Relaxed structures: SnSSe

In SnSSe, every Sn atom was replaced by Ge or Zr. Each began in the structure of SnSSe, and the atoms and the lattice relaxed within its symmetry.

SnSSe (C2), relaxed in LDA (CP2K):
{"group": "C2", "cell": {"a": 12.717, "b": 7.4, "c": 7.406, "beta": 124.37}, "sites": [["S", "4c", 0.0048, 0.87, 0.7557], ["S", "4c", 0.2444, 0.6281, 0.2346], ["Se", "4c", 0.0043, 0.3683, 0.255], ["Se", "4c", 0.2449, 0.1284, 0.2565], ["Sn", "2a", 0, 0.6271, 0], ["Sn", "2b", 0, 0.629, 0.5], ["Sn", "4c", 0.2496, 0.8771, 0.9998]]}

GeSSe (C2), relaxed in r2SCAN (VASP):
{"group": "C2", "cell": {"a": 12.215, "b": 7.119, "c": 7.126, "beta": 124.33}, "sites": [["Ge", "2a", 0, 0.6278, 0], ["Ge", "2b", 0, 0.6296, 0.5], ["Ge", "4c", 0.2483, 0.8753, 0.9989], ["S", "4c", 0.0074, 0.8646, 0.7581], ["S", "4c", 0.2413, 0.6283, 0.2246], ["Se", "4c", 0.001, 0.3748, 0.2519], ["Se", "4c", 0.2478, 0.1283, 0.2543]]}

GeSSe (C2), relaxed in PBEsol (VASP):
{"group": "C2", "cell": {"a": 11.954, "b": 7.057, "c": 7.038, "beta": 123.69}, "sites": [["Ge", "2a", 0, 0.6295, 0], ["Ge", "2b", 0, 0.6309, 0.5], ["Ge", "4c", 0.2482, 0.8754, 0.9958], ["S", "4c", 0.005, 0.8688, 0.7568], ["S", "4c", 0.2426, 0.6297, 0.2296], ["Se", "4c", 0.0053, 0.3692, 0.2544], ["Se", "4c", 0.2431, 0.1267, 0.2561]]}

GeSSe (C2), relaxed in LDA (CP2K):
{"group": "C2", "cell": {"a": 11.842, "b": 6.985, "c": 6.955, "beta": 123.65}, "sites": [["Ge", "2a", 0, 0.6292, 0], ["Ge", "2b", 0, 0.6318, 0.5], ["Ge", "4c", 0.2483, 0.8753, 0.9959], ["S", "4c", 0.0045, 0.8703, 0.7562], ["S", "4c", 0.243, 0.6296, 0.2318], ["Se", "4c", 0.0056, 0.3675, 0.2555], ["Se", "4c", 0.2429, 0.1269, 0.2574]]}

ZrSSe (C2), relaxed in r2SCAN (VASP):
{"group": "C2", "cell": {"a": 12.959, "b": 7.525, "c": 7.531, "beta": 124.51}, "sites": [["S", "4c", 0.0075, 0.8632, 0.7574], ["S", "4c", 0.241, 0.6272, 0.224], ["Se", "4c", 0.001, 0.3737, 0.2516], ["Se", "4c", 0.2474, 0.1272, 0.2543], ["Zr", "2a", 0, 0.6305, 0], ["Zr", "2b", 0, 0.632, 0.5], ["Zr", "4c", 0.2478, 0.8775, 0.9978]]}

ZrSSe (C2), relaxed in PBEsol (VASP):
{"group": "C2", "cell": {"a": 12.726, "b": 7.389, "c": 7.393, "beta": 124.5}, "sites": [["S", "4c", 0.0055, 0.868, 0.7554], ["S", "4c", 0.2433, 0.6277, 0.231], ["Se", "4c", 0.004, 0.3682, 0.2545], ["Se", "4c", 0.2447, 0.1276, 0.2571], ["Zr", "2a", 0, 0.6308, 0], ["Zr", "2b", 0, 0.632, 0.5], ["Zr", "4c", 0.2476, 0.8771, 0.9976]]}

ZrSSe (C2), relaxed in LDA (CP2K):
{"group": "C2", "cell": {"a": 12.58, "b": 7.299, "c": 7.302, "beta": 124.5}, "sites": [["S", "4c", 0.0045, 0.87, 0.7546], ["S", "4c", 0.2442, 0.6277, 0.234], ["Se", "4c", 0.0048, 0.3661, 0.2554], ["Se", "4c", 0.2439, 0.1277, 0.2583], ["Zr", "2a", 0, 0.6306, 0], ["Zr", "2b", 0, 0.6322, 0.5], ["Zr", "4c", 0.2475, 0.8771, 0.9974]]}

ZrSSe (C2), held on the lattice of SnSSe, relaxed in r2SCAN (VASP):
{"group": "C2", "cell": {"a": 12.976, "b": 7.548, "c": 7.554, "beta": 124.4}, "sites": [["S", "4c", 0.0079, 0.8623, 0.7578], ["S", "4c", 0.2406, 0.6272, 0.2224], ["Se", "4c", 0.0006, 0.3747, 0.2512], ["Se", "4c", 0.2477, 0.1271, 0.2538], ["Zr", "2a", 0, 0.6306, 0], ["Zr", "2b", 0, 0.632, 0.5], ["Zr", "4c", 0.2479, 0.8774, 0.9977]]}

ZrSSe (C2), held on the lattice of SnSSe, relaxed in PBEsol (VASP):
{"group": "C2", "cell": {"a": 12.859, "b": 7.491, "c": 7.496, "beta": 124.35}, "sites": [["S", "4c", 0.0075, 0.8633, 0.7574], ["S", "4c", 0.2412, 0.6278, 0.2241], ["Se", "4c", 0.002, 0.3729, 0.2523], ["Se", "4c", 0.2465, 0.1276, 0.2544], ["Zr", "2a", 0, 0.6309, 0], ["Zr", "2b", 0, 0.632, 0.5], ["Zr", "4c", 0.2476, 0.8769, 0.9973]]}

ZrSSe (C2), held on the lattice of SnSSe, relaxed in LDA (CP2K):
{"group": "C2", "cell": {"a": 12.715, "b": 7.402, "c": 7.407, "beta": 124.35}, "sites": [["S", "4c", 0.0066, 0.8654, 0.7567], ["S", "4c", 0.2421, 0.6278, 0.227], ["Se", "4c", 0.0029, 0.3709, 0.2534], ["Se", "4c", 0.2457, 0.1277, 0.2556], ["Zr", "2a", 0, 0.6306, 0], ["Zr", "2b", 0, 0.6322, 0.5], ["Zr", "4c", 0.2475, 0.8768, 0.9973]]}
